Relaxed structures: ZrTiIr6

A uniaxial stress strained ZrTiIr6 along [001]. Positive strain is tensile. The atoms and the rest of the lattice relaxed, so that the only stress is the imposed one.

ZrTiIr6 (Fm-3m), relaxed in r2SCAN (VASP):
{"group": "Fm-3m", "cell": {"a": 7.821}, "sites": [["Ir", "24d", 0, 0.25, 0.25], ["Ti", "4b", 0, 0, 0.5], ["Zr", "4a", 0, 0, 0]]}

ZrTiIr6 (Fm-3m), relaxed in PBEsol (VASP):
{"group": "Fm-3m", "cell": {"a": 7.773}, "sites": [["Ir", "24d", 0, 0.25, 0.25], ["Ti", "4b", 0, 0, 0.5], ["Zr", "4a", 0, 0, 0]]}

ZrTiIr6 (Fm-3m), relaxed in TM (VASP):
{"group": "Fm-3m", "cell": {"a": 7.785}, "sites": [["Ir", "24d", 0, 0.25, 0.25], ["Ti", "4b", 0, 0, 0.5], ["Zr", "4a", 0, 0, 0]]}

ZrTiIr6 (Fm-3m), relaxed in LDA (SIESTA):
{"group": "Fm-3m", "cell": {"a": 7.725}, "sites": [["Ir", "24d", 0, 0.25, 0.25], ["Ti", "4b", 0, 0, 0.5], ["Zr", "4a", 0, 0, 0]]}

ZrTiIr6 (Fm-3m), -1.6% uniaxial strain along [001], relaxed in r2SCAN (VASP):
{"group": "I4/mmm", "cell": {"a": 5.561, "c": 7.696}, "sites": [["Ir", "4c", 0, 0.5, 0], ["Ir", "8f", 0.25, 0.25, 0.25], ["Ti", "2b", 0, 0, 0.5], ["Zr", "2a", 0, 0, 0]]}

ZrTiIr6 (Fm-3m), -1.6% uniaxial strain along [001], relaxed in PBEsol (VASP):
{"group": "I4/mmm", "cell": {"a": 5.528, "c": 7.649}, "sites": [["Ir", "4c", 0, 0.5, 0], ["Ir", "8f", 0.25, 0.25, 0.25], ["Ti", "2b", 0, 0, 0.5], ["Zr", "2a", 0, 0, 0]]}

ZrTiIr6 (Fm-3m), -1.6% uniaxial strain along [001], relaxed in TM (VASP):
{"group": "I4/mmm", "cell": {"a": 5.536, "c": 7.661}, "sites": [["Ir", "4c", 0, 0.5, 0], ["Ir", "8f", 0.25, 0.25, 0.25], ["Ti", "2b", 0, 0, 0.5], ["Zr", "2a", 0, 0, 0]]}

ZrTiIr6 (Fm-3m), -0.8% uniaxial strain along [001], relaxed in r2SCAN (VASP):
{"group": "I4/mmm", "cell": {"a": 5.545, "c": 7.758}, "sites": [["Ir", "4c", 0, 0.5, 0], ["Ir", "8f", 0.25, 0.25, 0.25], ["Ti", "2b", 0, 0, 0.5], ["Zr", "2a", 0, 0, 0]]}

ZrTiIr6 (Fm-3m), -0.8% uniaxial strain along [001], relaxed in PBEsol (VASP):
{"group": "I4/mmm", "cell": {"a": 5.512, "c": 7.711}, "sites": [["Ir", "4c", 0, 0.5, 0], ["Ir", "8f", 0.25, 0.25, 0.25], ["Ti", "2b", 0, 0, 0.5], ["Zr", "2a", 0, 0, 0]]}

ZrTiIr6 (Fm-3m), -0.8% uniaxial strain along [001], relaxed in TM (VASP):
{"group": "I4/mmm", "cell": {"a": 5.52, "c": 7.723}, "sites": [["Ir", "4c", 0, 0.5, 0], ["Ir", "8f", 0.25, 0.25, 0.25], ["Ti", "2b", 0, 0, 0.5], ["Zr", "2a", 0, 0, 0]]}

ZrTiIr6 (Fm-3m), +0.8% uniaxial strain along [001], relaxed in r2SCAN (VASP):
{"group": "I4/mmm", "cell": {"a": 5.516, "c": 7.884}, "sites": [["Ir", "4c", 0, 0.5, 0], ["Ir", "8f", 0.25, 0.25, 0.25], ["Ti", "2b", 0, 0, 0.5], ["Zr", "2a", 0, 0, 0]]}

ZrTiIr6 (Fm-3m), +0.8% uniaxial strain along [001], relaxed in PBEsol (VASP):
{"group": "I4/mmm", "cell": {"a": 5.481, "c": 7.835}, "sites": [["Ir", "4c", 0, 0.5, 0], ["Ir", "8f", 0.25, 0.25, 0.25], ["Ti", "2b", 0, 0, 0.5], ["Zr", "2a", 0, 0, 0]]}

ZrTiIr6 (Fm-3m), +0.8% uniaxial strain along [001], relaxed in TM (VASP):
{"group": "I4/mmm", "cell": {"a": 5.49, "c": 7.847}, "sites": [["Ir", "4c", 0, 0.5, 0], ["Ir", "8f", 0.25, 0.25, 0.25], ["Ti", "2b", 0, 0, 0.5], ["Zr", "2a", 0, 0, 0]]}

ZrTiIr6 (Fm-3m), +1.6% uniaxial strain along [001], relaxed in r2SCAN (VASP):
{"group": "I4/mmm", "cell": {"a": 5.501, "c": 7.946}, "sites": [["Ir", "4c", 0, 0.5, 0], ["Ir", "8f", 0.25, 0.25, 0.25], ["Ti", "2b", 0, 0, 0.5], ["Zr", "2a", 0, 0, 0]]}

ZrTiIr6 (Fm-3m), +1.6% uniaxial strain along [001], relaxed in PBEsol (VASP):
{"group": "I4/mmm", "cell": {"a": 5.467, "c": 7.898}, "sites": [["Ir", "4c", 0, 0.5, 0], ["Ir", "8f", 0.25, 0.25, 0.25], ["Ti", "2b", 0, 0, 0.5], ["Zr", "2a", 0, 0, 0]]}

ZrTiIr6 (Fm-3m), +1.6% uniaxial strain along [001], relaxed in TM (VASP):
{"group": "I4/mmm", "cell": {"a": 5.477, "c": 7.91}, "sites": [["Ir", "4c", 0, 0.5, 0], ["Ir", "8f", 0.25, 0.25, 0.25], ["Ti", "2b", 0, 0, 0.5], ["Zr", "2a", 0, 0, 0]]}

ZrTiIr6 (Fm-3m), +1.6% uniaxial strain along [001], relaxed in LDA (SIESTA):
{"group": "I4/mmm", "cell": {"a": 5.432, "c": 7.849}, "sites": [["Ir", "4c", 0, 0.5, 0], ["Ir", "8f", 0.25, 0.25, 0.25], ["Ti", "2b", 0, 0, 0.5], ["Zr", "2a", 0, 0, 0]]}

ZrTiIr6 (Fm-3m), +1.6% uniaxial strain along [001], other dimensions held, relaxed in r2SCAN (VASP):
{"group": "I4/mmm", "cell": {"a": 5.53, "c": 7.946}, "sites": [["Ir", "4c", 0, 0.5, 0], ["Ir", "8f", 0.25, 0.25, 0.25], ["Ti", "2b", 0, 0, 0.5], ["Zr", "2a", 0, 0, 0]]}

ZrTiIr6 (Fm-3m), +1.6% uniaxial strain along [001], other dimensions held, relaxed in PBEsol (VASP):
{"group": "I4/mmm", "cell": {"a": 5.497, "c": 7.898}, "sites": [["Ir", "4c", 0, 0.5, 0], ["Ir", "8f", 0.25, 0.25, 0.25], ["Ti", "2b", 0, 0, 0.5], ["Zr", "2a", 0, 0, 0]]}

ZrTiIr6 (Fm-3m), +1.6% uniaxial strain along [001], other dimensions held, relaxed in TM (VASP):
{"group": "I4/mmm", "cell": {"a": 5.505, "c": 7.91}, "sites": [["Ir", "4c", 0, 0.5, 0], ["Ir", "8f", 0.25, 0.25, 0.25], ["Ti", "2b", 0, 0, 0.5], ["Zr", "2a", 0, 0, 0]]}
